Relaxed structures: In2AlAsSb2

In In2AlAsSb2, one Al atom in 5 was replaced by Ge or Hg. All runs used one cell of 30 atoms, in which the atoms and the lattice relaxed.

In2AlAsSb2 (Cm), relaxed in LDA (VASP):
{"group": "Cm", "cell": {"a": 7.563, "b": 13.174, "c": 4.366, "beta": 125.26}, "sites": [["Al", "2a", 0.4775, 0, 0.9777], ["As", "2a", 0.274, 0, 0.2742], ["In", "4b", 0.0121, 0.1566, 0.0121], ["Sb", "4b", 0.2371, 0.3404, 0.237]]}

Ge substituting for Al in In2AlAsSb2 (Cm), 1 in 5, relaxed in LDA (VASP):
30
Lattice="6.644 -6.5696 3.0732 -6.644 -6.5696 -3.0732 8.8551 0 -6.1388" pbc="T T T"
Sb 4.426 -8.661 -7.606
Sb 4.426 -4.478 -7.606
Al 0.02 -6.57 -6.008
Al 4.402 -6.57 -5.991
Al 8.762 -6.57 -5.979
As -2.151 -6.57 -4.751
As 2.207 -6.57 -4.772
As 10.957 -6.57 -4.766
As 6.585 -6.57 -4.749
Sb 6.642 -11.049 -4.553
Sb 6.642 -2.09 -4.553
In -2.211 -8.638 -3.129
In 2.19 -8.613 -3.14
In 6.661 -8.628 -3.134
In 11.06 -8.628 -3.145
In -2.211 -4.501 -3.129
In 2.19 -4.526 -3.14
In 6.661 -4.511 -3.134
In 11.06 -4.512 -3.145
Sb -0.007 -8.663 -1.454
Sb 4.423 -8.649 -1.482
Sb -0.007 -4.476 -1.454
Sb 4.423 -4.49 -1.482
Sb 8.869 -8.661 -1.448
Sb 8.869 -4.478 -1.448
In 0.013 -11.089 -0.077
In 0.013 -2.05 -0.077
Ge 4.424 -6.57 0.196
Al 8.951 -6.57 0.17
As 6.752 -6.57 1.37

Hg substituting for Al in In2AlAsSb2 (Cm), 1 in 5, relaxed in LDA (VASP):
30
Lattice="6.5625 -6.5826 3.1225 -6.5625 -6.5826 -3.1225 8.7341 0 -6.2112" pbc="T T T"
Sb 4.38 -8.705 -7.67
Sb 4.38 -4.46 -7.67
Al 0.022 -6.583 -6.085
Al 4.344 -6.583 -6.081
Al 8.683 -6.583 -6.04
As -2.145 -6.583 -4.815
As 2.177 -6.583 -4.803
As 6.5 -6.583 -4.804
As 10.803 -6.583 -4.749
Sb 6.571 -11.094 -4.618
Sb 6.571 -2.071 -4.618
In 2.167 -8.663 -3.197
In 6.54 -8.674 -3.217
In -2.181 -8.649 -3.195
In -2.181 -4.516 -3.195
In 2.167 -4.502 -3.197
In 6.54 -4.492 -3.217
In 10.897 -8.629 -3.142
In 10.897 -4.536 -3.142
Sb -0.007 -8.676 -1.469
Sb 4.357 -8.735 -1.531
Sb 8.693 -8.668 -1.463
Sb -0.007 -4.49 -1.469
Sb 8.693 -4.497 -1.463
Sb 4.357 -4.43 -1.531
In 0.057 -11.1 -0.08
In 0.057 -2.065 -0.08
Hg 4.381 -6.583 0.176
Al 8.801 -6.583 0.183
As 6.681 -6.583 1.463
